Crystal record: BaYTe2 (P4/mmm)

BaYTe2 was built from BaLaTe2 (P4/mmm) by replacing La by Y.

Method
Structure relaxed by r2SCAN in our DFT code. Relaxed separately: PBEsol (our DFT code).

Computing times, on virtual CPUs of a shared AMD EPYC server
Method | k-points | One run
r2SCAN (our DFT code) | 9×9×6 | 56 s on 1 CPU
r2SCAN (VASP) | 9×9×6 | not given
PBEsol (our DFT code) | 9×9×6 | 36 s on 1 CPU
MN15-L (VASP) | 9×9×6 | not given
LAK (VASP) | 9×9×6 | not given
HSE06 (our DFT code) | 7×7×5 | 40 s on 4 CPUs
One run is the wall time to compute the 4-atom cell from scratch, at fixed geometry with those k-points, plus any analysis of its bands, orbitals and charges, which differs between methods.

The plasma energy is the unscreened one, from the bands' slopes on the Fermi surface, which was sampled on a fine grid of its own, and not on the k-mesh. It is not the plasmon's energy, which is shifted by transitions between bands. Among metals that have been measured, Drude fits to optical data mostly come within 10% of such values for simple and noble metals. They are up to about 40% lower for transition metals and their compounds, and lower still for strongly correlated ones. The mean over directions is a root mean square. The product ρλ of resistivity and mean free path follows from the Fermi surface alone, which was sampled on a fine grid of its own, and not on the k-mesh. It assumes one mean free path λ for all electrons, and gives neither ρ nor λ by itself. The smaller it is, the less resistivity a thin film's or wire's surfaces add. As a guide to real films it is rough: among metals that have been measured, fits to resistivity against thickness match it for some, and are larger for most, at times tenfold. The mean over directions is a harmonic one.

Structure
data_BaYTe2
_symmetry_space_group_name_H-M 'P4/mmm'
_symmetry_Int_Tables_number 123
_cell_length_a 4.671
_cell_length_b 4.671
_cell_length_c 6.576
_cell_angle_alpha 90
_cell_angle_beta 90
_cell_angle_gamma 90
loop_
_atom_site_label
_atom_site_fract_x
_atom_site_fract_y
_atom_site_fract_z
Te1 0 0 0.5
Te2 0.5 0.5 0
Ba1 0 0 0
Y1 0.5 0.5 0.5

Properties
Method | Formation energy (eV/atom) | Volume per atom (Å³) | Drude plasma energy (mean over directions), in eV | Resistivity times mean free path, ρλ (mean over directions), in 10⁻¹⁶ Ω m²
r2SCAN | −1.653 | 35.87 | 3.73 | 23.7
PBEsol | −1.428 | 34.11 | 3.84 | 22.9

It has no band gap in r2SCAN, and the states at the Fermi level are mainly Y d. It has none in HSE06 either.

Stability
At 0 K, PBEsol finds an imaginary vibration in a supercell of 576 atoms, which may only come from too few k-points.